Computed properties of PtNi4Zn5 (C2/m)

The starting structure is that of NiZn (P4/mmm), with 1/5 of the Ni replaced by Pt in one ordered arrangement.

Method
PBEsol: plane-wave DFT (VASP), gave the structure
PET-OMat-S: machine-learned potential, relaxed for itself

Computing times, on virtual CPUs of a shared server
Method | k-points | One run
PBEsol (VASP) | 9×9×4 | 4.1 min on 2 CPUs
revTPSS (VASP) | 9×9×4 | 4.4 min on 12 CPUs
PET-OMat-S | n/a | under 1 s on 1 CPU
One run is the wall time to compute the 10-atom cell from scratch, at fixed geometry with those k-points, plus any analysis of its bands, orbitals and charges, which differs between methods.

The density of states is a broadened average over interpolated bands, and can be 20% or more from the value at the Fermi level itself. The properties listed below are for a state with no moment on Ni.

Structure
The crystal is monoclinic (C2/m). Its primitive cell in extended XYZ format, in Å:
10
Lattice="3.8298 -1.9024 0 3.8298 1.9024 0 -0.9027 0 8.2833" pbc="T T T"
Ni 4.821 0 4.948
Ni 1.936 0 3.335
Ni 6.691 0 1.71
Ni 0.066 0 6.573
Zn 4.321 0 2.549
Zn 1.445 0 0.912
Zn 5.312 0 7.371
Zn 2.435 0 5.734
Zn -0.451 0 4.142
Pt 3.83 0 0

Properties
Property | PBEsol | PET-OMat-S
Formation energy (eV/atom) | −0.325 | −0.312
Volume per atom (Å³) | 12.07 | 12.62
Bulk modulus (GPa) | n/a | 152
Density of states at E_F (states/eV per atom) | 0.26 | n/a

It has no band gap in PBEsol.

Stability
At 0 K, PET-OMat-S finds no imaginary vibration in a supercell of 40 atoms.